Relaxed structures: PdNi2Sn

In PdNi2Sn, every Pd atom was replaced by Ag or In. Each began in the structure of PdNi2Sn, and the atoms and the lattice relaxed within its symmetry.

PdNi2Sn (P4/mmm), relaxed in LDA (VASP):
{"group": "P4/mmm", "cell": {"a": 3.804, "c": 3.66}, "sites": [["Ni", "2e", 0, 0.5, 0.5], ["Pd", "1a", 0, 0, 0], ["Sn", "1c", 0.5, 0.5, 0]]}

PdNi2Sn (P4/mmm), relaxed in SCAN+rVV10 (VASP):
{"group": "P4/mmm", "cell": {"a": 3.822, "c": 3.707}, "sites": [["Ni", "2e", 0, 0.5, 0.5], ["Pd", "1a", 0, 0, 0], ["Sn", "1c", 0.5, 0.5, 0]]}

PdNi2Sn (P4/mmm), relaxed in AM05 (SIESTA):
{"group": "P4/mmm", "cell": {"a": 3.845, "c": 3.696}, "sites": [["Ni", "2e", 0, 0.5, 0.5], ["Pd", "1a", 0, 0, 0], ["Sn", "1c", 0.5, 0.5, 0]]}

AgNi2Sn (P4/mmm), unstable to distortion according to a learned potential, relaxed in PBEsol (our DFT code):
{"group": "P4/mmm", "cell": {"a": 4.081, "c": 3.401}, "sites": [["Ag", "1a", 0, 0, 0], ["Ni", "2e", 0, 0.5, 0.5], ["Sn", "1c", 0.5, 0.5, 0]]}

AgNi2Sn (P4/mmm), unstable to distortion according to a learned potential, relaxed in LDA (VASP):
{"group": "P4/mmm", "cell": {"a": 4.053, "c": 3.352}, "sites": [["Ag", "1a", 0, 0, 0], ["Ni", "2e", 0, 0.5, 0.5], ["Sn", "1c", 0.5, 0.5, 0]]}

AgNi2Sn (P4/mmm), unstable to distortion according to a learned potential, relaxed in r2SCAN+rVV10 (our DFT code):
{"group": "P4/mmm", "cell": {"a": 4.102, "c": 3.377}, "sites": [["Ag", "1a", 0, 0, 0], ["Ni", "2e", 0, 0.5, 0.5], ["Sn", "1c", 0.5, 0.5, 0]]}

AgNi2Sn (P4/mmm), unstable to distortion according to a learned potential, relaxed in SCAN+rVV10 (VASP):
{"group": "P4/mmm", "cell": {"a": 4.075, "c": 3.406}, "sites": [["Ag", "1a", 0, 0, 0], ["Ni", "2e", 0, 0.5, 0.5], ["Sn", "1c", 0.5, 0.5, 0]]}

AgNi2Sn (P4/mmm), unstable to distortion according to a learned potential, relaxed in AM05 (SIESTA):
{"group": "P4/mmm", "cell": {"a": 4.162, "c": 3.299}, "sites": [["Ag", "1a", 0, 0, 0], ["Ni", "2e", 0, 0.5, 0.5], ["Sn", "1c", 0.5, 0.5, 0]]}

InNi2Sn (P4/mmm), relaxed in PBEsol (our DFT code):
{"group": "P4/mmm", "cell": {"a": 4.394, "c": 3.136}, "sites": [["In", "1a", 0, 0, 0], ["Ni", "2e", 0, 0.5, 0.5], ["Sn", "1c", 0.5, 0.5, 0]]}

InNi2Sn (P4/mmm), relaxed in LDA (VASP):
{"group": "P4/mmm", "cell": {"a": 4.354, "c": 3.108}, "sites": [["In", "1a", 0, 0, 0], ["Ni", "2e", 0, 0.5, 0.5], ["Sn", "1c", 0.5, 0.5, 0]]}

InNi2Sn (P4/mmm), relaxed in r2SCAN+rVV10 (our DFT code):
{"group": "P4/mmm", "cell": {"a": 4.383, "c": 3.14}, "sites": [["In", "1a", 0, 0, 0], ["Ni", "2e", 0, 0.5, 0.5], ["Sn", "1c", 0.5, 0.5, 0]]}

InNi2Sn (P4/mmm), relaxed in SCAN+rVV10 (VASP):
{"group": "P4/mmm", "cell": {"a": 4.373, "c": 3.126}, "sites": [["In", "1a", 0, 0, 0], ["Ni", "2e", 0, 0.5, 0.5], ["Sn", "1c", 0.5, 0.5, 0]]}

InNi2Sn (P4/mmm), relaxed in HSE06 (our DFT code):
{"group": "P4/mmm", "cell": {"a": 4.436, "c": 3.093}, "sites": [["In", "1a", 0, 0, 0], ["Ni", "2e", 0, 0.5, 0.5], ["Sn", "1c", 0.5, 0.5, 0]]}

InNi2Sn (P4/mmm), relaxed in AM05 (SIESTA):
{"group": "P4/mmm", "cell": {"a": 4.397, "c": 3.135}, "sites": [["In", "1a", 0, 0, 0], ["Ni", "2e", 0, 0.5, 0.5], ["Sn", "1c", 0.5, 0.5, 0]]}

InNi2Sn (P4/mmm), held on the lattice of PdNi2Sn, spin-polarized, relaxed in r2SCAN (our DFT code):
{"group": "P4/mmm", "cell": {"a": 3.849, "c": 3.714}, "sites": [["In", "1a", 0, 0, 0], ["Ni", "2e", 0, 0.5, 0.5], ["Sn", "1c", 0.5, 0.5, 0]]}

InNi2Sn (P4/mmm), held on the lattice of PdNi2Sn, spin-polarized, relaxed in PBEsol (our DFT code):
{"group": "P4/mmm", "cell": {"a": 3.833, "c": 3.696}, "sites": [["In", "1a", 0, 0, 0], ["Ni", "2e", 0, 0.5, 0.5], ["Sn", "1c", 0.5, 0.5, 0]]}

InNi2Sn (P4/mmm), held on the lattice of PdNi2Sn, spin-polarized, relaxed in LDA (VASP):
{"group": "P4/mmm", "cell": {"a": 3.804, "c": 3.66}, "sites": [["In", "1a", 0, 0, 0], ["Ni", "2e", 0, 0.5, 0.5], ["Sn", "1c", 0.5, 0.5, 0]]}

InNi2Sn (P4/mmm), held on the lattice of PdNi2Sn, spin-polarized, relaxed in r2SCAN+rVV10 (our DFT code):
{"group": "P4/mmm", "cell": {"a": 3.835, "c": 3.698}, "sites": [["In", "1a", 0, 0, 0], ["Ni", "2e", 0, 0.5, 0.5], ["Sn", "1c", 0.5, 0.5, 0]]}

InNi2Sn (P4/mmm), held on the lattice of PdNi2Sn, spin-polarized, relaxed in SCAN+rVV10 (VASP):
{"group": "P4/mmm", "cell": {"a": 3.821, "c": 3.707}, "sites": [["In", "1a", 0, 0, 0], ["Ni", "2e", 0, 0.5, 0.5], ["Sn", "1c", 0.5, 0.5, 0]]}

InNi2Sn (P4/mmm), held on the lattice of PdNi2Sn, spin-polarized, relaxed in AM05 (SIESTA):
{"group": "P4/mmm", "cell": {"a": 3.845, "c": 3.697}, "sites": [["In", "1a", 0, 0, 0], ["Ni", "2e", 0, 0.5, 0.5], ["Sn", "1c", 0.5, 0.5, 0]]}
